Computed properties of Mo6CoAg (Pm-3)

Mo6CoAg was modelled from Mo6IrAg (Pm-3; itself made from Mo3Pt by substitution) by replacing Ir by Co.

We optimised the atoms and lattice with plane-wave PBEsol in our DFT code, keeping the symmetry. We then ran SCAN (VASP) on the result. For comparison we relaxed it with the machine-learned potential SevenNet-l3i5.

Computing times, on virtual CPUs of a shared Intel Xeon (Granite Rapids) server
Method | k-points | One run
PBEsol (our DFT code) | 8×8×8 | 2.1 min on 2 CPUs
SCAN (VASP) | 8×8×8 | not given
SevenNet-l3i5 | n/a | under 1 s on 1 CPU
One run is the wall time to compute the 8-atom cell from scratch, at fixed geometry with those k-points, plus any analysis of its bands, orbitals and charges, which differs between methods.

The density of states is a broadened average over interpolated bands, and can be 20% or more from the value at the Fermi level itself. Bulk Mo6CoAg was computed with parallel spins. At its relaxed geometry under PBEsol, the lower of two antiparallel starts ends within 15 meV per magnetic atom, so the true order is left open.

Formation energy (eV/atom): PBEsol gives 0.236, SevenNet-l3i5 gives 0.307
Spin moment per atom (μB): PBEsol gives 0.15, SCAN gives 0.29
Volume per atom (Å³): PBEsol gives 14.81, SevenNet-l3i5 gives 15.37
Bulk modulus (GPa): PBEsol gives 250, SevenNet-l3i5 gives 205
Density of states at E_F (states/eV per atom): PBEsol gives 1.14, SCAN gives 0.81
Shear modulus (GPa): PBEsol gives 84, SevenNet-l3i5 gives 57

It has no band gap in PBEsol, and the states at the Fermi level are mainly Mo d and Co d.

At 0 K, PBEsol finds no imaginary vibration at the zone centre, though SevenNet-l3i5 finds it unstable, with imaginary vibration in a supercell of 64 atoms (down to 33i cm⁻¹). In PBEsol it is unstable against its elements.

The crystal is cubic (Pm-3). Its primitive cell in POSCAR format:
Mo6CoAg
1.0
4.912 0 0
0 0 4.912
0 -4.912 0
Mo Ag Co
6 1 1
Direct
0.2421 0.5 0
0.7579 0.5 0
0 0.2421 0.5
0 0.7579 0.5
0.5 0 0.2421
0.5 0 0.7579
0.5 0.5 0.5
0 0 0